Relaxed structures: CdZn4S2Te3

In CdZn4S2Te3, every S atom was replaced by O or Se. Each began in the structure of CdZn4S2Te3, and the atoms and the lattice relaxed within its symmetry.

CdZn4S2Te3 (R3m), relaxed in r2SCAN (our DFT code):
{"group": "R3m", "cell": {"a": 4.198, "c": 51.242}, "sites": [["Cd", "3a", 0, 0, 0.9048], ["S", "3a", 0, 0, 0.0486], ["S", "3a", 0, 0, 0.2544], ["Te", "3a", 0, 0, 0.4463], ["Te", "3a", 0, 0, 0.6517], ["Te", "3a", 0, 0, 0.8497], ["Zn", "3a", 0, 0, 0.094], ["Zn", "3a", 0, 0, 0.2997], ["Zn", "3a", 0, 0, 0.4975], ["Zn", "3a", 0, 0, 0.7032]]}

CdZn4S2Te3 (R3m), relaxed in rMS-RPBEl (VASP):
{"group": "R3m", "cell": {"a": 4.226, "c": 51.642}, "sites": [["Cd", "3a", 0, 0, 0.0956], ["S", "3a", 0, 0, 0.7456], ["S", "3a", 0, 0, 0.9513], ["Te", "3a", 0, 0, 0.1505], ["Te", "3a", 0, 0, 0.3483], ["Te", "3a", 0, 0, 0.5536], ["Zn", "3a", 0, 0, 0.2969], ["Zn", "3a", 0, 0, 0.5024], ["Zn", "3a", 0, 0, 0.7001], ["Zn", "3a", 0, 0, 0.9057]]}

CdZn4S2Te3 (R3m), relaxed in r2SCAN+D3(BJ) (our DFT code):
{"group": "R3m", "cell": {"a": 4.173, "c": 50.962}, "sites": [["Cd", "3a", 0, 0, 0.9048], ["S", "3a", 0, 0, 0.0485], ["S", "3a", 0, 0, 0.2544], ["Te", "3a", 0, 0, 0.4463], ["Te", "3a", 0, 0, 0.6518], ["Te", "3a", 0, 0, 0.8497], ["Zn", "3a", 0, 0, 0.094], ["Zn", "3a", 0, 0, 0.2997], ["Zn", "3a", 0, 0, 0.4975], ["Zn", "3a", 0, 0, 0.7033]]}

CdZn4S2Te3 (R3m), relaxed in optB88-vdW (CP2K):
{"group": "R3m", "cell": {"a": 4.262, "c": 51.983}, "sites": [["Cd", "3a", 0, 0, 0.0951], ["S", "3a", 0, 0, 0.7455], ["S", "3a", 0, 0, 0.9515], ["Te", "3a", 0, 0, 0.1502], ["Te", "3a", 0, 0, 0.3482], ["Te", "3a", 0, 0, 0.5538], ["Zn", "3a", 0, 0, 0.2967], ["Zn", "3a", 0, 0, 0.5025], ["Zn", "3a", 0, 0, 0.7003], ["Zn", "3a", 0, 0, 0.9061]]}

CdZn4O2Te3 (R3m), unstable to distortion according to a learned potential, relaxed in PBEsol (our DFT code):
{"group": "R3m", "cell": {"a": 3.963, "c": 48.281}, "sites": [["Cd", "3a", 0, 0, 0.0876], ["O", "3a", 0, 0, 0.7446], ["O", "3a", 0, 0, 0.9529], ["Te", "3a", 0, 0, 0.1461], ["Te", "3a", 0, 0, 0.3481], ["Te", "3a", 0, 0, 0.5558], ["Zn", "3a", 0, 0, 0.2942], ["Zn", "3a", 0, 0, 0.5025], ["Zn", "3a", 0, 0, 0.7048], ["Zn", "3a", 0, 0, 0.9134]]}

CdZn4O2Te3 (R3m), unstable to distortion according to a learned potential, relaxed in r2SCAN+D3(BJ) (our DFT code):
{"group": "R3m", "cell": {"a": 3.98, "c": 48.052}, "sites": [["Cd", "3a", 0, 0, 0.0875], ["O", "3a", 0, 0, 0.7445], ["O", "3a", 0, 0, 0.953], ["Te", "3a", 0, 0, 0.1462], ["Te", "3a", 0, 0, 0.3482], ["Te", "3a", 0, 0, 0.5561], ["Zn", "3a", 0, 0, 0.2943], ["Zn", "3a", 0, 0, 0.5024], ["Zn", "3a", 0, 0, 0.7046], ["Zn", "3a", 0, 0, 0.9132]]}

CdZn4O2Te3 (R3m), unstable to distortion according to a learned potential, relaxed in HSE06 (our DFT code):
{"group": "R3m", "cell": {"a": 4.02, "c": 48.541}, "sites": [["Cd", "3a", 0, 0, 0.9118], ["O", "3a", 0, 0, 0.0475], ["O", "3a", 0, 0, 0.2557], ["Te", "3a", 0, 0, 0.444], ["Te", "3a", 0, 0, 0.6517], ["Te", "3a", 0, 0, 0.8537], ["Zn", "3a", 0, 0, 0.0871], ["Zn", "3a", 0, 0, 0.2954], ["Zn", "3a", 0, 0, 0.4977], ["Zn", "3a", 0, 0, 0.7053]]}

CdZn4Se2Te3 (R3m), relaxed in r2SCAN (our DFT code):
{"group": "R3m", "cell": {"a": 4.265, "c": 52.231}, "sites": [["Cd", "3a", 0, 0, 0.0974], ["Se", "3a", 0, 0, 0.7458], ["Se", "3a", 0, 0, 0.9509], ["Te", "3a", 0, 0, 0.1515], ["Te", "3a", 0, 0, 0.3483], ["Te", "3a", 0, 0, 0.553], ["Zn", "3a", 0, 0, 0.2976], ["Zn", "3a", 0, 0, 0.5025], ["Zn", "3a", 0, 0, 0.699], ["Zn", "3a", 0, 0, 0.9039]]}

CdZn4Se2Te3 (R3m), relaxed in PBEsol (our DFT code):
{"group": "R3m", "cell": {"a": 4.233, "c": 51.827}, "sites": [["Cd", "3a", 0, 0, 0.0975], ["Se", "3a", 0, 0, 0.746], ["Se", "3a", 0, 0, 0.9509], ["Te", "3a", 0, 0, 0.1515], ["Te", "3a", 0, 0, 0.3483], ["Te", "3a", 0, 0, 0.5529], ["Zn", "3a", 0, 0, 0.2976], ["Zn", "3a", 0, 0, 0.5024], ["Zn", "3a", 0, 0, 0.699], ["Zn", "3a", 0, 0, 0.9038]]}

CdZn4Se2Te3 (R3m), relaxed in rMS-RPBEl (VASP):
{"group": "R3m", "cell": {"a": 4.297, "c": 52.531}, "sites": [["Cd", "3a", 0, 0, 0.0975], ["Se", "3a", 0, 0, 0.7458], ["Se", "3a", 0, 0, 0.9509], ["Te", "3a", 0, 0, 0.1515], ["Te", "3a", 0, 0, 0.3483], ["Te", "3a", 0, 0, 0.5529], ["Zn", "3a", 0, 0, 0.2978], ["Zn", "3a", 0, 0, 0.5025], ["Zn", "3a", 0, 0, 0.6989], ["Zn", "3a", 0, 0, 0.9038]]}

CdZn4Se2Te3 (R3m), relaxed in r2SCAN+D3(BJ) (our DFT code):
{"group": "R3m", "cell": {"a": 4.24, "c": 51.938}, "sites": [["Cd", "3a", 0, 0, 0.9025], ["Se", "3a", 0, 0, 0.0491], ["Se", "3a", 0, 0, 0.2542], ["Te", "3a", 0, 0, 0.447], ["Te", "3a", 0, 0, 0.6518], ["Te", "3a", 0, 0, 0.8485], ["Zn", "3a", 0, 0, 0.0961], ["Zn", "3a", 0, 0, 0.301], ["Zn", "3a", 0, 0, 0.4975], ["Zn", "3a", 0, 0, 0.7024]]}

CdZn4Se2Te3 (R3m), relaxed in optB88-vdW (CP2K):
{"group": "R3m", "cell": {"a": 4.335, "c": 53.028}, "sites": [["Cd", "3a", 0, 0, 0.0974], ["Se", "3a", 0, 0, 0.7458], ["Se", "3a", 0, 0, 0.9509], ["Te", "3a", 0, 0, 0.1515], ["Te", "3a", 0, 0, 0.3483], ["Te", "3a", 0, 0, 0.553], ["Zn", "3a", 0, 0, 0.2977], ["Zn", "3a", 0, 0, 0.5026], ["Zn", "3a", 0, 0, 0.6989], ["Zn", "3a", 0, 0, 0.9038]]}

CdZn4Se2Te3 (R3m), held on the lattice of CdZn4S2Te3, relaxed in r2SCAN (our DFT code):
{"group": "R3m", "cell": {"a": 4.198, "c": 51.243}, "sites": [["Cd", "3a", 0, 0, 0.0975], ["Se", "3a", 0, 0, 0.7458], ["Se", "3a", 0, 0, 0.9511], ["Te", "3a", 0, 0, 0.1516], ["Te", "3a", 0, 0, 0.3482], ["Te", "3a", 0, 0, 0.5531], ["Zn", "3a", 0, 0, 0.2974], ["Zn", "3a", 0, 0, 0.5025], ["Zn", "3a", 0, 0, 0.6989], ["Zn", "3a", 0, 0, 0.9039]]}

CdZn4Se2Te3 (R3m), held on the lattice of CdZn4S2Te3, relaxed in PBEsol (our DFT code):
{"group": "R3m", "cell": {"a": 4.164, "c": 50.863}, "sites": [["Cd", "3a", 0, 0, 0.0976], ["Se", "3a", 0, 0, 0.7459], ["Se", "3a", 0, 0, 0.9512], ["Te", "3a", 0, 0, 0.1515], ["Te", "3a", 0, 0, 0.3481], ["Te", "3a", 0, 0, 0.553], ["Zn", "3a", 0, 0, 0.2973], ["Zn", "3a", 0, 0, 0.5025], ["Zn", "3a", 0, 0, 0.6989], ["Zn", "3a", 0, 0, 0.9039]]}

CdZn4Se2Te3 (R3m), held on the lattice of CdZn4S2Te3, relaxed in r2SCAN+D3(BJ) (our DFT code):
{"group": "R3m", "cell": {"a": 4.173, "c": 50.962}, "sites": [["Cd", "3a", 0, 0, 0.0976], ["Se", "3a", 0, 0, 0.7458], ["Se", "3a", 0, 0, 0.9512], ["Te", "3a", 0, 0, 0.1516], ["Te", "3a", 0, 0, 0.3481], ["Te", "3a", 0, 0, 0.5531], ["Zn", "3a", 0, 0, 0.2973], ["Zn", "3a", 0, 0, 0.5026], ["Zn", "3a", 0, 0, 0.6988], ["Zn", "3a", 0, 0, 0.904]]}

CdZn4Se2Te3 (R3m), held on the lattice of CdZn4S2Te3, relaxed in HSE06 (our DFT code):
{"group": "R3m", "cell": {"a": 4.216, "c": 51.494}, "sites": [["Cd", "3a", 0, 0, 0.0975], ["Se", "3a", 0, 0, 0.7461], ["Se", "3a", 0, 0, 0.9511], ["Te", "3a", 0, 0, 0.1514], ["Te", "3a", 0, 0, 0.3483], ["Te", "3a", 0, 0, 0.5529], ["Zn", "3a", 0, 0, 0.2975], ["Zn", "3a", 0, 0, 0.5024], ["Zn", "3a", 0, 0, 0.6991], ["Zn", "3a", 0, 0, 0.9039]]}
